Cr2TaZrC4 (P2/m)

This crystal was built from Cr2TaNbC4 (P2/m; itself made from TaC by substitution) by replacing Nb by Zr.

We optimised the atoms and lattice with plane-wave r2SCAN in our DFT code, keeping the symmetry. We then ran PBEsol+SOC (VASP) on the result. For comparison we relaxed it with PBEsol (our DFT code).

Computing times, on virtual CPUs of a shared AMD EPYC server
Method | k-points | One run
r2SCAN (our DFT code) | 8×12×7 | 2.2 min on 1 CPU
PBEsol (our DFT code) | 8×12×7 | 85 s on 1 CPU
PBEsol+SOC (VASP) | 8×12×7 | not given
r2SCAN+rVV10 (our DFT code) | 8×12×7 | 90 s on 1 CPU
PBEsol+DMFT (w2dynamics) | 12×8×6 | not given
One run is the wall time to compute the 8-atom cell from scratch, at fixed geometry with those k-points, plus any analysis of its bands, orbitals and charges, which differs between methods. DMFT's k-points and times are for primitive cells, which can have fewer atoms, and one run covers its bands and all the iterations of its loop.

A machine-learned potential finds that this structure, once disturbed, distorts and gains at least 10 meV per atom. r2SCAN tends to overstate a metal's moments. The formation energy's elemental references include diamond-cubic C. The density of states is a broadened average over interpolated bands, and can be 20% or more from the value at the Fermi level itself. Bulk Cr2TaZrC4 was computed with parallel spins. At its relaxed geometry under PBEsol, the lower of two antiparallel starts ends about 20 meV per magnetic atom lower, so the moment, gap and stability given are not the ground state's. That test may not hold for r2SCAN, which finds much larger moments.

The crystal is monoclinic, P2/m (No. 10), with a = 5.223 Å, b = 3.149 Å, c = 5.470 Å, β = 110.3°. Its sites are C 2m (0.731, 0, 0.235), 2n (0.265, 1/2, 0.247); Cr 1e (1/2, 1/2, 0), 1g (1/2, 0, 1/2); Zr 1f (0, 1/2, 1/2); Ta 1a (0, 0, 0).

Formation energy (eV/atom): r2SCAN gives −0.390, PBEsol gives −0.287
Spin moment per atom (μB): r2SCAN gives 0.55, PBEsol gives 0.36, PBEsol+SOC gives 0.44
Volume per atom (Å³): r2SCAN gives 10.55, PBEsol gives 10.07
Bulk modulus (GPa): r2SCAN gives 249, PBEsol gives 261
Density of states at E_F (states/eV per atom): r2SCAN gives 0.35, PBEsol gives 0.68, PBEsol+SOC gives 0.60

It has no band gap in r2SCAN. Dynamical mean-field theory (PBEsol+DMFT in w2dynamics; U = 4.5 eV and J = 0.7 eV on Cr d) describes the paramagnet at 600 K. Such results depend on U and J. The paramagnet is a metal whose quasiparticles are damped, so its mass enhancement is rough. It has a mass enhancement of 3.0 and unscreened d moments of up to 1.5 μB.

At 0 K, PBEsol finds it unstable in this magnetic order.